Relaxed structures: Sr2NiWO6

The amount of N in Sr2NiWO6 was varied, by putting it in place of one O atom (6-fold site) in cells of 20 and 10 atoms. In each cell the atoms and the lattice relaxed.

N substituting for O (6-fold site) in Sr2NiWO6 (I4/m), 8.33% N, spin-polarized, relaxed in r2SCAN (VASP):
20
Lattice="0 5.5544 0 5.5544 0 0 0 0 -7.8381" pbc="T T T"
Ni 0 0 -7.828
O 1.594 1.261 -7.831
O 4.294 1.594 -7.831
O 1.261 3.96 -7.831
O 3.96 4.294 -7.831
N 0 0 -5.879
Sr 2.777 0 -5.868
Sr 0 2.777 -5.868
O 2.777 2.777 -5.915
W 0 0 -4.054
O 4.06 1.235 -3.885
O 1.235 1.495 -3.885
Ni 2.777 2.777 -3.913
O 4.319 4.06 -3.885
O 1.495 4.319 -3.885
O 0 0 -1.951
Sr 2.777 0 -2.004
Sr 0 2.777 -2.004
O 2.777 2.777 -1.906
W 2.777 2.777 -0.003

N substituting for O (6-fold site) in Sr2NiWO6 (I4/m), 8.33% N, spin-polarized, relaxed in PBEsol (Quantum ESPRESSO):
20
Lattice="0 5.5104 0 5.5104 0 0 0 0 -7.7825" pbc="T T T"
Ni 0 0 -7.764
O 1.605 1.215 -7.776
O 4.296 1.605 -7.776
O 1.215 3.905 -7.776
O 3.905 4.296 -7.776
N 0 0 -5.855
O 2.755 2.755 -5.861
Sr 2.755 0 -5.819
Sr 0 2.755 -5.819
W 0 0 -4.02
O 3.987 1.199 -3.859
O 1.199 1.524 -3.859
Ni 2.755 2.755 -3.889
O 4.312 3.987 -3.859
O 1.524 4.312 -3.859
Sr 2.755 0 -1.989
Sr 0 2.755 -1.989
O 0 0 -1.94
O 2.755 2.755 -1.905
W 2.755 2.755 -0.002

N substituting for O (6-fold site) in Sr2NiWO6 (I4/m), 16.7% N, spin-polarized, relaxed in r2SCAN (VASP):
10
Lattice="0 -5.5707 0 -5.5707 0 0 2.7854 -2.7854 -3.8359" pbc="T T T"
O -1.278 -7.033 -3.795
O 1.462 -6.849 -3.795
O -1.462 -4.293 -3.795
O 1.278 -4.109 -3.795
Ni -2.785 -2.785 -3.823
Sr -2.785 -5.571 -1.95
O 0 -5.571 -1.88
N -2.785 -2.785 -1.941
Sr 0 -2.785 -1.95
W -2.785 -2.785 -0.129

N substituting for O (6-fold site) in Sr2NiWO6 (I4/m), 16.7% N, spin-polarized, relaxed in PBEsol (Quantum ESPRESSO):
10
Lattice="0 -5.5179 0 -5.5179 0 0 2.7589 -2.7589 -3.8257" pbc="T T T"
O -1.221 -7.028 -3.789
O 1.51 -6.739 -3.789
O -1.51 -4.297 -3.789
O 1.221 -4.008 -3.789
Ni -2.759 -2.759 -3.804
Sr -2.759 -5.518 -1.934
O 0 -5.518 -1.892
N -2.759 -2.759 -1.943
Sr 0 -2.759 -1.934
W -2.759 -2.759 -0.117
